Relaxed structures: GaAl2P2Sb

One point defect at a time was put into GaAl2P2Sb: Al vacancy (next to 4 P); Sb-on-Ga antisite. The perfect cell has 30 atoms. Its lattice was held, and the atoms relaxed.

A neutral Al vacancy (next to 4 P) in GaAl2P2Sb (Imm2), 30-atom cell, relaxed in r2SCAN:
29
Lattice="4.0336 8.0638 0 -8.0672 4.0319 0 2.0168 -6.0479 8.5216" pbc="T T T"
Sb -0.004 2.013 1.415
Sb -4.03 6.051 1.415
Sb -4.034 10.08 1.426
Sb -4.034 2.021 1.451
Sb 0 6.043 1.451
Ga -6.054 1.956 3.147
Ga 2.017 2.016 3.084
Ga 2.02 6.108 3.147
Ga -2.015 1.958 3.15
Ga -2.018 6.106 3.15
P -2.026 -0.003 4.449
P 2.042 -0.002 4.37
P -2.017 4.032 4.37
P 1.992 4.034 4.37
P -2.008 8.067 4.449
Al -0.002 -0.016 5.64
Al 4.035 4.048 5.64
Al -4.021 4.03 5.713
Al -0.013 4.034 5.713
P -4.031 -2.029 6.927
P -4.036 2.029 6.927
P 0 -2.016 6.99
P 0.001 1.986 6.984
P 4.033 2.046 6.984
Al -2.069 -2.019 8.21
Al 2.069 -2.013 8.21
Al -2.073 2.015 8.2
Al -1.961 6.049 8.2
Al 2.017 2.016 8.27

A neutral Al vacancy (next to 4 P) in GaAl2P2Sb (Imm2), 30-atom cell, relaxed in PBEsol:
29
Lattice="4.0258 8.0461 0 -8.0515 4.023 0 2.0129 -6.0345 8.4892" pbc="T T T"
Sb -0.015 2.005 1.41
Sb -4.01 6.041 1.41
Sb -4.026 10.058 1.424
Sb -4.033 2.028 1.452
Sb 0.007 6.018 1.452
Ga 2.013 2.012 3.068
Ga -6.048 1.933 3.159
Ga -2.014 1.944 3.157
Ga -2.012 6.102 3.157
Ga 2.022 6.113 3.159
P 2.03 -0.003 4.353
P -2.013 4.023 4.358
P 1.995 4.026 4.353
P -2.099 0.003 4.492
P -1.927 8.043 4.492
Al -0.02 -0.01 5.61
Al 4.045 4.033 5.61
Al -4.018 4.003 5.703
Al -0.008 4.043 5.703
P -4.019 -1.938 6.828
P -4.032 1.938 6.828
P 0 -2.012 6.96
P -0.003 1.989 6.96
P 4.029 2.034 6.96
Al -2.092 2.014 8.149
Al -1.933 6.032 8.149
Al -2.08 -2.012 8.157
Al 2.08 -2.011 8.157
Al 2.013 2.012 8.243

A neutral Sb-on-Ga antisite in GaAl2P2Sb (Imm2), 30-atom cell, relaxed in r2SCAN:
30
Lattice="4.0336 8.0638 0 -8.0672 4.0319 0 2.0168 -6.0479 8.5216" pbc="T T T"
Sb -3.957 2.016 1.352
Sb 0.001 2.047 1.439
Sb -4.034 6.048 1.398
Sb -0.001 6.017 1.439
Sb -4.11 10.08 1.352
Ga 2.029 2.233 3.026
Ga -2.029 5.831 3.026
Ga -2.014 1.954 3.069
Ga 2.014 6.11 3.069
Sb -6.05 2.016 3.23
P -2.017 0 4.392
P -2.03 3.912 4.385
P 2.03 4.151 4.385
P 2.031 0.41 4.461
P -2.031 7.654 4.461
Al -4.052 -0.078 5.665
Al 0.018 0.078 5.665
Al 0 4.032 5.659
Al 4.038 3.976 5.688
Al -4.038 4.088 5.688
P 0.042 -1.995 6.918
P -4.076 1.995 6.918
P -4.007 -2.049 7.003
P -0.027 2.049 7.003
P 4.034 2.016 7.062
Al -1.979 -1.996 8.247
Al -2.055 1.996 8.247
Al 2.017 -2.016 8.272
Al 1.981 1.967 8.303
Al -1.981 6.097 8.303

A neutral Sb-on-Ga antisite in GaAl2P2Sb (Imm2), 30-atom cell, relaxed in PBEsol:
30
Lattice="4.0258 8.0461 0 -8.0515 4.023 0 2.0129 -6.0345 8.4892" pbc="T T T"
Sb -3.948 2.007 1.349
Sb -4.103 10.062 1.349
Sb -0.002 2.042 1.437
Sb -4.026 6.035 1.391
Sb 0.002 6.004 1.437
Ga 2.026 2.233 3.012
Ga -2.026 5.813 3.012
Ga -2.013 1.945 3.062
Ga 2.013 6.101 3.062
Sb -6.039 2.012 3.232
P -2.013 0 4.382
P 2.027 0.406 4.444
P -2.027 3.901 4.368
P 2.027 4.145 4.368
P -2.027 7.64 4.444
Al -4.044 -0.074 5.646
Al 0.018 0.074 5.646
Al 0 4.023 5.632
Al 4.027 3.968 5.669
Al -4.027 4.078 5.669
P 0.044 -1.991 6.888
P -4.069 1.991 6.888
P -3.997 -2.046 6.972
P -0.029 2.046 6.972
P 4.026 2.012 7.034
Al -1.971 -1.995 8.212
Al 2.013 -2.012 8.24
Al -2.054 1.995 8.212
Al 1.973 1.959 8.266
Al -1.973 6.087 8.266
